Crystal record: Sm3CoGaS7 (P63)

The starting structure is Materials Project mp-1191739.

Method
VASP relaxed the atoms and the lattice in PBE, with PBE PAW potentials (S, Co, Ga_d, Sm_3), a 520 eV cutoff, Gaussian smearing of 0.05 eV and 3×3×4 k-points along the computed cell's own vectors. The spins are collinear and spin–orbit coupling is left out, so no moment has an orbital part. An atom's moment is the part within a sphere round it, so the atoms' moments needn't add up to the cell's. In a test, such moments on V to Ni lay typically 0.2 to 0.4 μB from measured ordered moments. In a test, a search of spin orders like the one below ended with antiparallel spins for three in four known antiferromagnets, and with parallel ones for seven in eight ferromagnets.

Computing times, on virtual CPUs of a shared Intel Xeon server
Method | k-points | Work | Runs | Total CPU time
PBE (VASP) | 3×3×4 | 1 cell of 24 atoms, relaxed | 3 | 88 min
A total includes any relaxation, mostly from another method's geometry, and further runs for band edges, spin states, other properties or references, whose cells and meshes can differ.

The 4f electrons of Sm are frozen in the core, as in Sm³⁺, so no computed moment includes theirs. By Hund's rules the free ion has 0.71 μB, from spin and orbit together, and a crystal's field can lower that. The PBE formation energy is against the pure elements, each relaxed by the same method. It includes the fitted corrections of Wang et al. (2021) that the Materials Project uses: −0.503 eV for each S. In a test on known compounds, such values lay typically 0.05 eV per atom from measured enthalpies, and over 0.18 in one case of ten. It doesn't show whether the crystal is stable against other compounds.

Structure
The crystal is hexagonal (P63). Its 24-atom cell in fractional coordinates:
a, b, c = 9.702, 9.702, 6.223 Å; α, β, γ = 90°, 90°, 120°
S 0.5224 0.0863 0.053
S 0.5639 0.4776 0.053
S 0.9137 0.4361 0.053
S 0.4776 0.9137 0.553
S 0.4361 0.5224 0.553
S 0.0863 0.5639 0.553
S 0.3333 0.6667 0.0398
S 0.6667 0.3333 0.5398
S 0.0957 0.2195 0.231
S 0.1238 0.9043 0.231
S 0.7805 0.8762 0.231
S 0.9043 0.7805 0.731
S 0.8762 0.0957 0.731
S 0.2195 0.1238 0.731
Co 0 0 0.9849
Co 0 0 0.4849
Ga 0.3333 0.6667 0.403
Ga 0.6667 0.3333 0.903
Sm 0.3741 0.2149 0.3271
Sm 0.8408 0.6259 0.3271
Sm 0.7851 0.1592 0.3271
Sm 0.6259 0.7851 0.8271
Sm 0.1592 0.3741 0.8271
Sm 0.2149 0.8408 0.8271

Spin moments in μB, without the 4f electrons of Sm, in the same order of atoms:
PBE: 0.00 0.00 0.00 0.00 0.00 0.00 0.00 0.00 0.01 0.01 0.01 0.01 0.01 0.01 0.84 0.84 0.00 0.00 0.01 0.01 0.01 0.01 0.01 0.01

Results
Property | Method and value
Net spin moment of the 24-atom cell, without the 4f electrons of Sm | PBE gives 2.00 μB
Formation energy | PBE gives −1.762 eV/atom
Volume | PBE gives 21.14 Å³ per atom

In PBE the state given has parallel spins, and no gap or one of under 0.1 eV. Its spins started with sizes of 4 μB on Co. The crystal was first relaxed from a start with parallel spins, and one other pattern of signs was then tried at that geometry. The first state is the one given. The other had antiparallel spins that cancel, and lay 94 meV per atom of Co above it. An order that wasn't tried may lie lower. The relaxation kept the symmetry of the atoms and their starting spins. Any distortions of under 0.02 Å were then averaged out.

Experiment
The measured lattice constant a is 9.7281 Å (Rudyk, 2014), while PBE gives 9.702 Å. The measured lattice constant c is 6.0819 Å (Rudyk, 2014), while PBE gives 6.223 Å.